Relaxed structures: Mn3Pb

In Mn3Pb, every Mn atom was replaced by Sc, Nb or Ta. Each began in the structure of Mn3Pb, and the atoms and the lattice relaxed within its symmetry.

Mn3Pb (P63/mmc), spin-polarized, relaxed in PBEsol:
{"group": "P6_3/mmc", "cell": {"a": 5.514, "c": 4.264}, "sites": [["Mn", "6h", 0.144, 0.288, 0.75], ["Pb", "2c", "1/3", "2/3", 0.25]]}

Mn3Pb (P63/mmc), spin-polarized, relaxed in HISS (doubtful):
{"group": "P6_3/mmc", "cell": {"a": 6.163, "c": 5.094}, "sites": [["Mn", "6h", 0.1614, 0.3229, 0.75], ["Pb", "2c", "1/3", "2/3", 0.25]]}

Sc3Pb (P63/mmc), relaxed in HISS:
{"group": "P6_3/mmc", "cell": {"a": 6.479, "c": 5.2}, "sites": [["Pb", "2c", "1/3", "2/3", 0.25], ["Sc", "6h", 0.1661, 0.3322, 0.75]]}

Nb3Pb (Cmcm), unstable to distortion according to a learned potential, relaxed in PBEsol:
{"group": "Cmcm", "cell": {"a": 5.821, "b": 10.655, "c": 4.885}, "sites": [["Nb", "4c", 0, 0.1672, 0.75], ["Nb", "8g", 0.2292, 0.072, 0.25], ["Pb", "4c", 0, 0.3305, 0.25]]}

Nb3Pb (Cmcm), unstable to distortion according to a learned potential, relaxed in r2SCAN:
{"group": "Cmcm", "cell": {"a": 5.875, "b": 10.771, "c": 4.919}, "sites": [["Nb", "4c", 0, 0.1671, 0.75], ["Nb", "8g", 0.2286, 0.0714, 0.25], ["Pb", "4c", 0, 0.3305, 0.25]]}

Nb3Pb (Cmcm), unstable to distortion according to a learned potential, relaxed in HSE06:
{"group": "Cmcm", "cell": {"a": 5.85, "b": 10.767, "c": 4.877}, "sites": [["Nb", "4c", 0, 0.1674, 0.75], ["Nb", "8g", 0.2282, 0.0712, 0.25], ["Pb", "4c", 0, 0.3304, 0.25]]}

Nb3Pb (Cmcm), unstable to distortion according to a learned potential, relaxed in HISS:
{"group": "Cmcm", "cell": {"a": 5.841, "b": 10.74, "c": 4.869}, "sites": [["Nb", "4c", 0, 0.1684, 0.75], ["Nb", "8g", 0.2289, 0.0712, 0.25], ["Pb", "4c", 0, 0.3304, 0.25]]}

Ta3Pb (Cmcm), relaxed in PBEsol:
{"group": "Cmcm", "cell": {"a": 6.364, "b": 9.862, "c": 4.801}, "sites": [["Pb", "4c", 0, 0.3477, 0.75], ["Ta", "4c", 0, 0.1344, 0.25], ["Ta", "8g", 0.2393, 0.0975, 0.75]]}

Ta3Pb (Cmcm), relaxed in r2SCAN:
{"group": "Cmcm", "cell": {"a": 6.393, "b": 9.934, "c": 4.831}, "sites": [["Pb", "4c", 0, 0.3472, 0.75], ["Ta", "4c", 0, 0.1345, 0.25], ["Ta", "8g", 0.2392, 0.0974, 0.75]]}

Ta3Pb (Cmcm), relaxed in HSE06:
{"group": "Cmcm", "cell": {"a": 6.366, "b": 9.932, "c": 4.833}, "sites": [["Pb", "4c", 0, 0.3468, 0.75], ["Ta", "4c", 0, 0.1343, 0.25], ["Ta", "8g", 0.24, 0.0974, 0.75]]}

Ta3Pb (Cmcm), relaxed in HISS:
{"group": "Cmcm", "cell": {"a": 6.302, "b": 9.915, "c": 4.845}, "sites": [["Pb", "4c", 0, 0.3468, 0.75], ["Ta", "4c", 0, 0.1343, 0.25], ["Ta", "8g", 0.2413, 0.0983, 0.75]]}
